In4AlN3As2 (Cm)

This crystal was built from In4AlN3P2 (Cm; itself made from InN by substitution) by replacing P by As.

Method
r2SCAN: meta-GGA DFT (our DFT code), gave the structure
HSE06: hybrid DFT (our DFT code), relaxed for itself
PBEsol: plane-wave DFT (our DFT code), relaxed for itself
PET-OMAD-S: machine-learned potential, relaxed for itself

Computing times, on virtual CPUs of a shared AMD EPYC server
Method | k-points | One run
r2SCAN (our DFT code) | 9×9×9 | 3.3 min on 2 CPUs
r2SCAN (VASP) | 9×9×9 | not given
PBEsol (our DFT code) | 9×9×9 | 3.7 min on 1 CPU
HISS (our DFT code) | 9×9×9 | 2.2 min on 16 CPUs
HSE06 (our DFT code) | 9×9×9 | 1.8 min on 16 CPUs
PET-OMAD-S | n/a | under 1 s on 1 CPU
One run is the wall time to compute the 10-atom cell from scratch, at fixed geometry with those k-points, plus any analysis of its bands, orbitals and charges, which differs between methods.

HSE06 tends to make a metal's bands too wide and its moments too large, so a GGA is often nearer to measurement. The density of states is a broadened average over interpolated bands, and can be 20% or more from the value at the Fermi level itself.

Structure
data_In4AlN3As2
_symmetry_space_group_name_H-M 'Cm'
_symmetry_Int_Tables_number 8
_cell_length_a 12.41
_cell_length_b 3.717
_cell_length_c 9.385
_cell_angle_alpha 90
_cell_angle_beta 121.28
_cell_angle_gamma 90
loop_
_atom_site_label
_atom_site_fract_x
_atom_site_fract_y
_atom_site_fract_z
N1 0.5717 0 0.1128
N2 0.7756 0 0.9224
N3 0.0401 0 0.7979
Al1 0.2039 0 0.8352
As1 0.2198 0 0.5839
As2 0.3941 0 0.3463
In1 0.9766 0 0.9838
In2 0.4515 0 0.6576
In3 0.6078 0 0.3643
In4 0.7589 0 0.1458

Stability
At 0 K, PET-OMAD-S finds no imaginary vibration in a supercell of 40 atoms.

Properties
Property | r2SCAN | HSE06 | PBEsol | PET-OMAD-S
Formation energy (eV/atom) | −0.235 | −0.117 | −0.116 | −0.137
Volume per atom (Å³) | 18.50 | 18.38 | 18.36 | 18.37
Bulk modulus (GPa) | n/a | n/a | n/a | 95
Density of states at E_F (states/eV per atom) | 0.06 | 0.05 | 0.09 | n/a

It has no band gap in r2SCAN. It has none in HISS or HSE06 either.